Relaxed structures: CoPdNi

The amount of Ag in CoPdNi was varied, by putting it in place of one Ni atom in cells of 27 and 12 atoms. In each cell the atoms and the lattice relaxed.

Ag substituting for Ni in CoPdNi (P3m1), 11.1% Ag, spin-polarized, relaxed in PBEsol (VASP):
{"group": "R3m", "cell": {"a": 7.816, "c": 18.728}, "sites": [["Ag", "3a", 0, 0, 0.6727], ["Co", "9b", 0.2127, 0.4254, 0.4423], ["Co", "9b", 0.2204, 0.1102, 0.106], ["Co", "9b", 0.2221, 0.1111, 0.44], ["Ni", "3a", 0, 0, 0.0039], ["Ni", "3a", 0, 0, 0.3384], ["Ni", "18c", 0.0006, 0.3413, 0.6715], ["Pd", "9b", 0.1095, 0.5547, 0.2211], ["Pd", "9b", 0.111, 0.2221, 0.8872], ["Pd", "9b", 0.111, 0.2221, 0.222]]}

Ag substituting for Ni in CoPdNi (P3m1), 25% Ag, spin-polarized, relaxed in PBEsol (VASP):
{"group": "P3m1", "cell": {"a": 5.254, "c": 6.275}, "sites": [["Ag", "1a", 0, 0, 0.6535], ["Co", "1b", "1/3", "2/3", 0.3506], ["Co", "3d", 0.3591, 0.1795, 0.3385], ["Ni", "3d", 0.0018, 0.5009, 0.6519], ["Pd", "1c", "2/3", "1/3", 0.9912], ["Pd", "3d", 0.168, 0.3361, 0.0112]]}
